RuCuAl6 (P-6m2)

RuCuAl6 was derived from IrCuAl6 (P-6m2; itself made from IrAl3 by substitution) by replacing Ir by Ni, then replacing Ni by Ru.

Structure relaxed by LDA in the program Quantum ESPRESSO. Relaxed separately: the machine-learned potential PET-OMat-S and RPBE (VASP).

Computing times, on virtual CPUs of a shared server
Method | k-points | One run
LDA (Quantum ESPRESSO) | 10×10×5 | 1.9 min on 2 CPUs
RPBE (VASP) | 10×10×5 | not given
PET-OMat-S | n/a | under 1 s on 1 CPU
One run is the wall time to compute the 8-atom cell from scratch, at fixed geometry with those k-points, plus any analysis of its bands, orbitals and charges, which differs between methods.

The density of states is a broadened average over interpolated bands, and can be 20% or more from the value at the Fermi level itself.

The crystal is hexagonal (P-6m2). Its primitive cell in extended XYZ format, in Å:
8
Lattice="4.2366 0 0 -2.1183 3.669 0 0 0 7.6027" pbc="T T T"
Al 2.118 1.223 0
Al 2.118 1.223 3.801
Al 0 0 2.504
Al 0 2.446 6.278
Al 0 2.446 1.324
Al 0 0 5.098
Cu 0 0 0
Ru 0 2.446 3.801

Property | LDA | PET-OMat-S | RPBE
Formation energy (eV/atom) | −0.263 | −0.257 | n/a
Volume per atom (Å³) | 14.77 | 15.52 | 15.84
Bulk modulus (GPa) | n/a | 112 | n/a
Density of states at E_F (states/eV per atom) | 0.37 | n/a | 0.38

It has no band gap in LDA.

At 0 K, PET-OMat-S finds no imaginary vibration in a supercell of 32 atoms.